Relaxed structures: KLaHf2O6

In KLaHf2O6, every La atom was replaced by Al, Sc, Y or Bi. Each began in the structure of KLaHf2O6, and the atoms and the lattice relaxed within its symmetry.

KScHf2O6 (P4/mmm), unstable to distortion according to a learned potential, relaxed in PBEsol (Quantum ESPRESSO):
{"group": "P4/mmm", "cell": {"a": 4.006, "c": 8.11}, "sites": [["Hf", "2g", 0, 0, 0.2458], ["K", "1d", 0.5, 0.5, 0.5], ["O", "1a", 0, 0, 0], ["O", "1b", 0, 0, 0.5], ["O", "4i", 0, 0.5, 0.2026], ["Sc", "1c", 0.5, 0.5, 0]]}

KYHf2O6 (P4/mmm), held on the lattice of KLaHf2O6, relaxed in PBEsol (Quantum ESPRESSO):
{"group": "P4/mmm", "cell": {"a": 4.061, "c": 8.219}, "sites": [["Hf", "2g", 0, 0, 0.2479], ["K", "1d", 0.5, 0.5, 0.5], ["O", "1a", 0, 0, 0], ["O", "1b", 0, 0, 0.5], ["O", "4i", 0, 0.5, 0.2084], ["Y", "1c", 0.5, 0.5, 0]]}
